Relaxed structures: Sc2Si2O7

Hydrostatic pressure was applied to Sc2Si2O7. The atoms and the lattice relaxed at each pressure.

Sc2Si2O7 (C2/m), at 2.5 GPa, relaxed in HSE06 (VASP):
{"group": "C2/m", "cell": {"a": 6.478, "b": 8.474, "c": 4.67, "beta": 102.63}, "sites": [["O", "2c", 0, 0, 0.5], ["O", "4i", 0.1054, 0.5, 0.2794], ["O", "8j", 0.2362, 0.1578, 0.2134], ["Sc", "4g", 0, 0.3094, 0], ["Si", "4i", 0.2249, 0, 0.4081]]}

Sc2Si2O7 (C2/m), at 2.5 GPa, relaxed in PBEsol (VASP):
{"group": "C2/m", "cell": {"a": 6.462, "b": 8.442, "c": 4.68, "beta": 102.47}, "sites": [["O", "2c", 0, 0, 0.5], ["O", "4i", 0.1023, 0.5, 0.2774], ["O", "8j", 0.2377, 0.1598, 0.2135], ["Sc", "4g", 0, 0.3085, 0], ["Si", "4i", 0.2272, 0, 0.4087]]}

Sc2Si2O7 (C2/m), at 2.5 GPa, relaxed in r2SCAN (VASP):
{"group": "C2/m", "cell": {"a": 6.499, "b": 8.463, "c": 4.673, "beta": 102.58}, "sites": [["O", "2c", 0, 0, 0.5], ["O", "4i", 0.1058, 0.5, 0.2786], ["O", "8j", 0.2371, 0.1582, 0.2148], ["Sc", "4g", 0, 0.3088, 0], ["Si", "4i", 0.2248, 0, 0.4093]]}

Sc2Si2O7 (C2/m), at 5 GPa, relaxed in HSE06 (VASP):
{"group": "C2/m", "cell": {"a": 6.455, "b": 8.421, "c": 4.65, "beta": 102.48}, "sites": [["O", "2c", 0, 0, 0.5], ["O", "4i", 0.1049, 0.5, 0.2782], ["O", "8j", 0.2373, 0.1586, 0.2147], ["Sc", "4g", 0, 0.3086, 0], ["Si", "4i", 0.2258, 0, 0.4092]]}

Sc2Si2O7 (C2/m), at 5 GPa, relaxed in PBEsol (VASP):
{"group": "C2/m", "cell": {"a": 6.441, "b": 8.38, "c": 4.66, "beta": 102.28}, "sites": [["O", "2c", 0, 0, 0.5], ["O", "4i", 0.1018, 0.5, 0.2761], ["O", "8j", 0.2389, 0.1608, 0.2152], ["Sc", "4g", 0, 0.3075, 0], ["Si", "4i", 0.2283, 0, 0.4101]]}

Sc2Si2O7 (C2/m), at 5 GPa, relaxed in r2SCAN (VASP):
{"group": "C2/m", "cell": {"a": 6.477, "b": 8.406, "c": 4.653, "beta": 102.42}, "sites": [["O", "2c", 0, 0, 0.5], ["O", "4i", 0.1053, 0.5, 0.2774], ["O", "8j", 0.2383, 0.1591, 0.2163], ["Sc", "4g", 0, 0.3079, 0], ["Si", "4i", 0.2258, 0, 0.4105]]}

Sc2Si2O7 (C2/m), at 7.5 GPa, relaxed in HSE06 (VASP):
{"group": "C2/m", "cell": {"a": 6.434, "b": 8.366, "c": 4.631, "beta": 102.32}, "sites": [["O", "2c", 0, 0, 0.5], ["O", "4i", 0.1044, 0.5, 0.2771], ["O", "8j", 0.2384, 0.1595, 0.2161], ["Sc", "4g", 0, 0.3077, 0], ["Si", "4i", 0.2268, 0, 0.4104]]}

Sc2Si2O7 (C2/m), at 7.5 GPa, relaxed in PBEsol (VASP):
{"group": "C2/m", "cell": {"a": 6.422, "b": 8.316, "c": 4.641, "beta": 102.06}, "sites": [["O", "2c", 0, 0, 0.5], ["O", "4i", 0.1014, 0.5, 0.2746], ["O", "8j", 0.2403, 0.1618, 0.2172], ["Sc", "4g", 0, 0.3063, 0], ["Si", "4i", 0.2295, 0, 0.4117]]}

Sc2Si2O7 (C2/m), at 7.5 GPa, relaxed in r2SCAN (VASP):
{"group": "C2/m", "cell": {"a": 6.458, "b": 8.347, "c": 4.634, "beta": 102.23}, "sites": [["O", "2c", 0, 0, 0.5], ["O", "4i", 0.105, 0.5, 0.2761], ["O", "8j", 0.2395, 0.16, 0.2179], ["Sc", "4g", 0, 0.3069, 0], ["Si", "4i", 0.2268, 0, 0.4119]]}

Sc2Si2O7 (C2/m), at 10 GPa, relaxed in HSE06 (VASP):
{"group": "C2/m", "cell": {"a": 6.416, "b": 8.31, "c": 4.614, "beta": 102.13}, "sites": [["O", "2c", 0, 0, 0.5], ["O", "4i", 0.104, 0.5, 0.2758], ["O", "8j", 0.2395, 0.1604, 0.2176], ["Sc", "4g", 0, 0.3067, 0], ["Si", "4i", 0.2278, 0, 0.4117]]}

Sc2Si2O7 (C2/m), at 10 GPa, relaxed in PBEsol (VASP):
{"group": "C2/m", "cell": {"a": 6.406, "b": 8.247, "c": 4.623, "beta": 101.82}, "sites": [["O", "2c", 0, 0, 0.5], ["O", "4i", 0.1011, 0.5, 0.273], ["O", "8j", 0.2418, 0.163, 0.2194], ["Sc", "4g", 0, 0.305, 0], ["Si", "4i", 0.2307, 0, 0.4136]]}
